Computed properties of Ru2CoAl4 (R-3m)

Ru2CoAl4 was built from Ir2CoAl4 (R-3m) by replacing Ir by Ru.

We optimised the atoms and lattice with plane-wave r2SCAN in our DFT code, keeping the symmetry. For comparison we relaxed it with the hybrid HSE06 (our DFT code), PBEsol (our DFT code) and the machine-learned potential MACE-MPA-0.

Computing times, on virtual CPUs of a shared AMD EPYC server
Method | k-points | One run
r2SCAN (our DFT code) | 10×10×10 | 76 s on 1 CPU
PBEsol (our DFT code) | 10×10×10 | 56 s on 1 CPU
r2SCAN+rVV10 (our DFT code) | 10×10×10 | 95 s on 2 CPUs
HSE06 (our DFT code) | 8×8×8 | 53 s on 6 CPUs
MACE-MPA-0 | n/a | under 1 s on 1 CPU
One run is the wall time to compute the 7-atom cell from scratch, at fixed geometry with those k-points, plus any analysis of its bands, orbitals and charges, which differs between methods.

The properties listed below are for a state with no moment on Co. HSE06 tends to make a metal's bands too wide and its moments too large, so a GGA is often nearer to measurement. The density of states is a broadened average over interpolated bands, and can be 20% or more from the value at the Fermi level itself.

The crystal is trigonal (R-3m). Its primitive cell in POSCAR format:
Ru2CoAl4
1.0
2.0721 3.5889 0
-2.0721 3.5889 0
0 -2.3926 6.6443
Al Co Ru
4 1 2
Direct
0.126 0.126 0.378
0.874 0.874 0.622
0.3772 0.3772 0.1316
0.6228 0.6228 0.8684
0 0 0
0.2514 0.2514 0.7541
0.7486 0.7486 0.2459

Property | r2SCAN | HSE06 | PBEsol | MACE-MPA-0
Formation energy (eV/atom) | −0.486 | −0.517 | −0.454 | −0.506
Volume per atom (Å³) | 14.12 | 13.97 | 14.04 | 14.38
Bulk modulus (GPa) | n/a | 172 | 167 | 159
Density of states at E_F (states/eV per atom) | 0.49 | 0.28 | 0.51 | n/a
Shear modulus (GPa) | n/a | 77 | 65 | 64
Debye temperature from elasticity (K) | n/a | 483 | 448 | 445
Highest phonon at Γ (cm⁻¹) | 351 | 355 | 351 | 334

It has no band gap in r2SCAN, and the states at the Fermi level are mainly Ru d and Co d. It has none in HSE06 either. RPA@r2SCAN in the program VASP has no result, as it didn't converge within the allowed steps.

At 0 K, r2SCAN finds no imaginary vibration at the zone centre.